Crystal record: Ba2Au (Fd-3m)

The starting structure is a calculated one from the Alexandria database (agm005540615).

Method
Our DFT code relaxed the cell in r2SCAN, with our DFT code's soft PAW datasets, plane waves to 500 eV, Gaussian smearing of 0.1 eV. That geometry also served for the hybrid HSE06 (our DFT code). A copy was also relaxed with PBEsol (our DFT code) and the machine-learned potential SevenNet-0.

Computing times, on virtual CPUs of a shared AMD EPYC server
Method | k-points | One run
r2SCAN (our DFT code) | 4×4×4 | 1.9 min on 1 CPU
r2SCAN (VASP) | 4×4×4 | not given
PBEsol (our DFT code) | 4×4×4 | 46 s on 1 CPU
v2-sregTM (VASP) | 4×4×4 | not given
r2SCAN+SOC (our DFT code) | 4×4×4 | 3.8 min on 4 CPUs
HSE06 (our DFT code) | 4×4×4 | 3 min on 8 CPUs
SevenNet-0 | n/a | under 1 s on 1 CPU
One run is the wall time to compute the 12-atom cell from scratch, at fixed geometry with those k-points, plus any analysis of its bands, orbitals and charges, which differs between methods.

HSE06 tends to make a metal's bands too wide and its moments too large, so a GGA is often nearer to measurement. The density of states is a broadened average over interpolated bands, and can be 20% or more from the value at the Fermi level itself.

Properties
Property | Method and value
Formation energy (eV/atom) | r2SCAN gives −0.564, PBEsol gives −0.478, SevenNet-0 gives −0.619
Volume per atom (Å³) | r2SCAN gives 50.57, PBEsol gives 47.35, SevenNet-0 gives 53.52
Bulk modulus (GPa) | PBEsol gives 13, SevenNet-0 gives 15
Density of states within 0.4 eV of E_F (states/eV per atom) | r2SCAN gives 0.89, HSE06 gives 0.70, PBEsol gives 0.87
Shear modulus (GPa) | PBEsol gives 6, SevenNet-0 gives 5
Debye temperature from elasticity (K) | PBEsol gives 93, SevenNet-0 gives 90

It has no band gap in r2SCAN. It has none in HSE06 either.

Stability
At 0 K, PBEsol finds no imaginary vibration at the zone centre.

Structure
The crystal is cubic (Fd-3m). Its primitive cell in extended XYZ format, in Å:
12
Lattice="0 6.72 6.7198 6.7198 0 6.7198 6.7198 6.72 0" pbc="T T T"
Ba 11.665 11.665 11.665
Ba 5.134 5.135 5.134
Ba 5.134 8.305 8.305
Ba 11.665 8.495 8.494
Ba 8.494 8.495 11.665
Ba 8.305 8.305 5.134
Ba 8.305 5.135 8.305
Ba 8.494 11.665 8.494
Au 8.4 8.4 8.4
Au 8.4 5.04 5.04
Au 5.04 5.04 8.4
Au 5.04 8.4 5.04